Relaxed structures: Ta4MoS10

In a sheet of Ta4MoS10, every Mo atom was replaced by Ti, W or Re. Each began in the structure of Ta4MoS10, and the atoms and the in-plane lattice relaxed within its symmetry.

A sheet of Ta4TiS10, relaxed in PBE (VASP):
15
Lattice="14.5547 -0.0059 0 -0.3822 3.3196 0 0 0 16.1453" pbc="T T F"
S 1.926 0.222 6.509
S 7.646 0.88 6.501
S 4.584 2.21 6.49
S 10.358 2.875 6.541
S 13.422 1.546 6.554
Ta 3.873 0.446 8.073
Ta 9.504 1.094 8.073
Ta 0.804 1.774 8.073
Ta 6.472 2.427 8.073
Ti 12.258 3.093 8.073
S 1.926 0.222 9.637
S 7.646 0.88 9.644
S 13.422 1.546 9.591
S 10.358 2.875 9.604
S 4.584 2.21 9.655

A sheet of Ta4WS10, relaxed in PBE (VASP):
15
Lattice="14.463 0.0002 0 -0.3785 3.2869 0 0 0 16.1594" pbc="T T F"
S 1.883 0.217 6.54
S 7.657 0.882 6.529
S 13.256 1.526 6.512
S 4.564 2.191 6.499
S 10.333 2.855 6.513
Ta 3.824 0.44 8.08
Ta 9.596 1.105 8.08
Ta 0.653 1.74 8.08
Ta 6.467 2.41 8.08
W 12.183 3.068 8.08
S 1.883 0.217 9.619
S 7.657 0.882 9.631
S 13.256 1.526 9.648
S 10.333 2.855 9.646
S 4.564 2.191 9.66

A sheet of Ta4ReS10, relaxed in PBE (VASP):
15
Lattice="14.3619 -0.0084 0 -0.3778 3.2807 0 0 0 16.1517" pbc="T T F"
S 1.842 0.212 6.51
S 7.615 0.877 6.513
S 13.151 1.514 6.545
S 4.529 2.184 6.506
S 10.278 2.846 6.509
Ta 3.782 0.435 8.076
Ta 9.527 1.097 8.076
Ta 0.682 1.741 8.076
Ta 6.446 2.404 8.076
Re 12.072 3.052 8.076
S 1.842 0.212 9.642
S 7.615 0.877 9.639
S 13.151 1.514 9.607
S 4.529 2.184 9.646
S 10.278 2.846 9.643
